Relaxed structures: V3Ir

In V3Ir, one Ir atom in 8 was replaced by Co, Ru or Pt. All runs used one cell of 32 atoms, in which the atoms and the lattice relaxed.

Co substituting for Ir in V3Ir (Pm-3n), 1 in 8, relaxed in r2SCAN:
{"group": "Im-3", "cell": {"a": 9.481}, "sites": [["Co", "2a", 0, 0, 0], ["Ir", "6b", 0, 0, 0.5], ["Ir", "8c", 0.25, 0.25, 0.25], ["V", "24g", 0, 0.2469, 0.1239], ["V", "24g", 0, 0.2498, 0.375]]}

Co substituting for Ir in V3Ir (Pm-3n), 1 in 8, relaxed in PBEsol:
{"group": "Im-3", "cell": {"a": 9.428}, "sites": [["Co", "2a", 0, 0, 0], ["Ir", "6b", 0, 0, 0.5], ["Ir", "8c", 0.25, 0.25, 0.25], ["V", "24g", 0, 0.2469, 0.1237], ["V", "24g", 0, 0.2499, 0.375]]}

Co substituting for Ir in V3Ir (Pm-3n), 1 in 8, relaxed in HSE06:
{"group": "Im-3", "cell": {"a": 9.431}, "sites": [["Co", "2a", 0, 0, 0], ["Ir", "6b", 0, 0, 0.5], ["Ir", "8c", 0.25, 0.25, 0.25], ["V", "24g", 0, 0.2469, 0.1238], ["V", "24g", 0, 0.2497, 0.375]]}

Ru substituting for Ir in V3Ir (Pm-3n), 1 in 8, relaxed in r2SCAN:
{"group": "Im-3", "cell": {"a": 9.508}, "sites": [["Ir", "6b", 0, 0, 0.5], ["Ir", "8c", 0.25, 0.25, 0.25], ["Ru", "2a", 0, 0, 0], ["V", "24g", 0, 0.2494, 0.1248], ["V", "24g", 0, 0.2501, 0.3751]]}

Ru substituting for Ir in V3Ir (Pm-3n), 1 in 8, relaxed in PBEsol:
{"group": "Im-3", "cell": {"a": 9.455}, "sites": [["Ir", "6b", 0, 0, 0.5], ["Ir", "8c", 0.25, 0.25, 0.25], ["Ru", "2a", 0, 0, 0], ["V", "24g", 0, 0.2494, 0.1248], ["V", "24g", 0, 0.2501, 0.375]]}

Ru substituting for Ir in V3Ir (Pm-3n), 1 in 8, relaxed in HSE06:
{"group": "Im-3", "cell": {"a": 9.459}, "sites": [["Ir", "6b", 0, 0, 0.5], ["Ir", "8c", 0.25, 0.25, 0.25], ["Ru", "2a", 0, 0, 0], ["V", "24g", 0, 0.2494, 0.1248], ["V", "24g", 0, 0.2501, 0.3751]]}

Pt substituting for Ir in V3Ir (Pm-3n), 1 in 8, relaxed in r2SCAN:
{"group": "Im-3", "cell": {"a": 9.519}, "sites": [["Ir", "6b", 0, 0, 0.5], ["Ir", "8c", 0.25, 0.25, 0.25], ["Pt", "2a", 0, 0, 0], ["V", "24g", 0, 0.25, 0.3749], ["V", "24g", 0, 0.2519, 0.1253]]}

Pt substituting for Ir in V3Ir (Pm-3n), 1 in 8, relaxed in PBEsol:
{"group": "Im-3", "cell": {"a": 9.465}, "sites": [["Ir", "6b", 0, 0, 0.5], ["Ir", "8c", 0.25, 0.25, 0.25], ["Pt", "2a", 0, 0, 0], ["V", "24g", 0, 0.25, 0.3749], ["V", "24g", 0, 0.2519, 0.1253]]}

Pt substituting for Ir in V3Ir (Pm-3n), 1 in 8, relaxed in HSE06:
{"group": "Im-3", "cell": {"a": 9.471}, "sites": [["Ir", "6b", 0, 0, 0.5], ["Ir", "8c", 0.25, 0.25, 0.25], ["Pt", "2a", 0, 0, 0], ["V", "24g", 0, 0.2501, 0.3748], ["V", "24g", 0, 0.2518, 0.1252]]}
